Relaxed structures: NbSe2

In NbSe2, one Nb atom in 9 was replaced by V or Sb. All runs used one cell of 27 atoms, in which the atoms and the lattice relaxed.

NbSe2 (P-3m1), relaxed in BEEF-vdW (VASP):
{"group": "P-3m1", "cell": {"a": 3.493, "c": 6.609}, "sites": [["Nb", "1a", 0, 0, 0], ["Se", "2d", "1/3", "2/3", 0.2541]]}

NbSe2 (P-3m1), relaxed in HSE06+D3(BJ) (our DFT code):
{"group": "P-3m1", "cell": {"a": 3.391, "c": 5.976}, "sites": [["Nb", "1a", 0, 0, 0], ["Se", "2d", "1/3", "2/3", 0.7216]]}

V substituting for Nb in NbSe2 (P-3m1), 1 in 9, spin-polarized, relaxed in r2SCAN+D3(BJ) (our DFT code):
{"group": "R-3m", "cell": {"a": 10.476, "c": 18.688}, "sites": [["Nb", "6c", 0, 0, 0.332], ["Nb", "18f", 0, 0.3245, 0], ["Se", "18h", 0.1085, 0.217, 0.9119], ["Se", "18h", 0.1086, 0.5543, 0.9145], ["Se", "18h", 0.111, 0.5555, 0.2458], ["V", "3a", 0, 0, 0]]}

V substituting for Nb in NbSe2 (P-3m1), 1 in 9, spin-polarized, relaxed in rVV10 (our DFT code):
{"group": "R-3m", "cell": {"a": 10.577, "c": 18.904}, "sites": [["Nb", "6c", 0, 0, 0.3322], ["Nb", "18f", 0, 0.3242, 0], ["Se", "18h", 0.1075, 0.2151, 0.911], ["Se", "18h", 0.1087, 0.5544, 0.9134], ["Se", "18h", 0.1109, 0.5554, 0.2446], ["V", "3a", 0, 0, 0]]}

V substituting for Nb in NbSe2 (P-3m1), 1 in 9, spin-polarized, relaxed in BEEF-vdW (VASP):
{"group": "R-3m", "cell": {"a": 10.488, "c": 19.972}, "sites": [["Nb", "6c", 0, 0, 0.332], ["Nb", "18f", 0, 0.3244, 0], ["Se", "18h", 0.1077, 0.2154, 0.916], ["Se", "18h", 0.1085, 0.5542, 0.9181], ["Se", "18h", 0.1111, 0.2221, 0.583], ["V", "3a", 0, 0, 0]]}

V substituting for Nb in NbSe2 (P-3m1), 1 in 9, spin-polarized, relaxed in HSE06+D3(BJ) (our DFT code):
{"group": "R-3m", "cell": {"a": 10.233, "c": 17.911}, "sites": [["Nb", "6c", 0, 0, 0.3326], ["Nb", "18f", 0, 0.3236, 0], ["Se", "18h", 0.1084, 0.5542, 0.9106], ["Se", "18h", 0.1089, 0.2177, 0.9069], ["Se", "18h", 0.1107, 0.5553, 0.2411], ["V", "3a", 0, 0, 0]]}

Sb substituting for Nb in NbSe2 (P-3m1), 1 in 9, relaxed in r2SCAN+D3(BJ) (our DFT code):
{"group": "R-3m", "cell": {"a": 10.664, "c": 18.478}, "sites": [["Nb", "6c", 0, 0, 0.331], ["Nb", "18f", 0, 0.3553, 0], ["Sb", "3a", 0, 0, 0], ["Se", "18h", 0.0965, 0.5482, 0.5848], ["Se", "18h", 0.1083, 0.2167, 0.2396], ["Se", "18h", 0.1097, 0.2194, 0.5805]]}

Sb substituting for Nb in NbSe2 (P-3m1), 1 in 9, relaxed in rVV10 (our DFT code):
{"group": "R-3m", "cell": {"a": 10.827, "c": 18.604}, "sites": [["Nb", "6c", 0, 0, 0.3314], ["Nb", "18f", 0, 0.3553, 0], ["Sb", "3a", 0, 0, 0], ["Se", "18h", 0.0937, 0.5469, 0.5834], ["Se", "18h", 0.1082, 0.2165, 0.2386], ["Se", "18h", 0.11, 0.2201, 0.5794]]}

Sb substituting for Nb in NbSe2 (P-3m1), 1 in 9, relaxed in BEEF-vdW (VASP):
{"group": "R-3m", "cell": {"a": 10.745, "c": 19.491}, "sites": [["Nb", "6c", 0, 0, 0.3315], ["Nb", "18f", 0, 0.3551, 0], ["Sb", "3a", 0, 0, 0], ["Se", "18h", 0.0948, 0.5474, 0.5875], ["Se", "18h", 0.1084, 0.2167, 0.2434], ["Se", "18h", 0.11, 0.22, 0.5838]]}

Sb substituting for Nb in NbSe2 (P-3m1), 1 in 9, relaxed in HSE06+D3(BJ) (our DFT code):
{"group": "R-3m", "cell": {"a": 10.438, "c": 17.691}, "sites": [["Nb", "6c", 0, 0, 0.3307], ["Nb", "18f", 0, 0.3572, 0], ["Sb", "3a", 0, 0, 0], ["Se", "18h", 0.0966, 0.5483, 0.5816], ["Se", "18h", 0.1079, 0.2159, 0.2346], ["Se", "18h", 0.1097, 0.2194, 0.576]]}
